Computed properties of Ta2Nb2VC5 (Imm2)

Ta2Nb2VC5 was built from Ta2Nb2MoC5 (Imm2; itself made from TaC by substitution) by replacing Mo by V.

Structure relaxed by PBE in the program VASP. Relaxed separately: the machine-learned potential PET-OMat-S.

Computing times, on virtual CPUs of a shared server
Method | k-points | One run
PBE (VASP) | 10×10×10 | 3.9 min on 6 CPUs
r2SCAN+rVV10 (VASP) | 10×10×10 | 8 min on 8 CPUs
PET-OMat-S | n/a | under 1 s on 1 CPU
One run is the wall time to compute the 10-atom cell from scratch, at fixed geometry with those k-points, plus any analysis of its bands, orbitals and charges, which differs between methods.

The density of states is a broadened average over interpolated bands, and can be 20% or more from the value at the Fermi level itself. The formation energy's elemental references include diamond-cubic C.

data_Ta2Nb2VC5
_symmetry_space_group_name_H-M 'Imm2'
_symmetry_Int_Tables_number 44
_cell_length_a 3.132
_cell_length_b 4.439
_cell_length_c 15.628
_cell_angle_alpha 90
_cell_angle_beta 90
_cell_angle_gamma 90
loop_
_atom_site_label
_atom_site_fract_x
_atom_site_fract_y
_atom_site_fract_z
C1 0.5 0 0.4993
C2 0.5 0 0.1051
C3 0 0.5 0.2004
C4 0.5 0 0.2964
C5 0 0.5 0.3992
Nb1 0 0 0.0029
Nb2 0 0 0.6019
V1 0 0 0.199
Ta1 0 0 0.7971
Ta2 0 0 0.3987

Property | Method and value
Formation energy (eV/atom) | PBE gives −0.581, PET-OMat-S gives −0.536
Volume per atom (Å³) | PBE gives 10.86, PET-OMat-S gives 10.94
Bulk modulus (GPa) | PET-OMat-S gives 291
Density of states at E_F (states/eV per atom) | PBE gives 0.41

It has no band gap in PBE, and the states at the Fermi level are mainly V d, Nb d and Ta d.

At 0 K, PET-OMat-S finds it unstable, with imaginary vibration in a supercell of 80 atoms (down to 92i cm⁻¹).